Crystal record: Fe8Co7Ni (P4/mmm)

The starting structure is that of CoFe (Pm-3m), with 1/8 of the Co replaced by Ni in one ordered arrangement.

How was it computed?
VASP relaxed the cell in PBE, with PBE PAW potentials (Fe, Co, Ni), a 450 eV cutoff, Gaussian smearing of 0.1 eV. A copy was also relaxed with the machine-learned potential MACE-MPA-0.

Computing times, on virtual CPUs of a shared server
Method | k-points | One run
PBE (VASP) | 11×11×2 | 3.8 min on 16 CPUs
MACE-MPA-0 | n/a | under 1 s on 1 CPU
One run is the wall time to compute the 16-atom cell from scratch, at fixed geometry with those k-points, plus any analysis of its bands, orbitals and charges, which differs between methods.

The density of states is a broadened average over interpolated bands, and can be 20% or more from the value at the Fermi level itself. The spins were started parallel, and another order may lie lower.

Where are the atoms?
data_Fe8Co7Ni
_symmetry_space_group_name_H-M 'P4/mmm'
_symmetry_Int_Tables_number 123
_cell_length_a 2.847
_cell_length_b 2.847
_cell_length_c 22.645
_cell_angle_alpha 90
_cell_angle_beta 90
_cell_angle_gamma 90
loop_
_atom_site_label
_atom_site_fract_x
_atom_site_fract_y
_atom_site_fract_z
Fe1 0 0 0.063
Fe2 0 0 0.1872
Fe3 0 0 0.3123
Fe4 0 0 0.4374
Co1 0.5 0.5 0.1243
Co2 0.5 0.5 0.2497
Co3 0.5 0.5 0.3748
Co4 0.5 0.5 0.5
Ni1 0.5 0.5 0

What does the calculation predict?
Property | PBE | MACE-MPA-0
Formation energy (eV/atom) | −0.043 | −0.043
Spin moment per atom (μB) | 2.18 | n/a
Volume per atom (Å³) | 11.47 | 11.68
Bulk modulus (GPa) | n/a | 203
Density of states within 0.4 eV of E_F (states/eV per atom) | 0.82 | n/a

It has no band gap in PBE, and the states at the Fermi level are mainly Fe d and Co d.

What is known of its stability?
At 0 K, MACE-MPA-0 finds no imaginary vibration in a supercell of 64 atoms.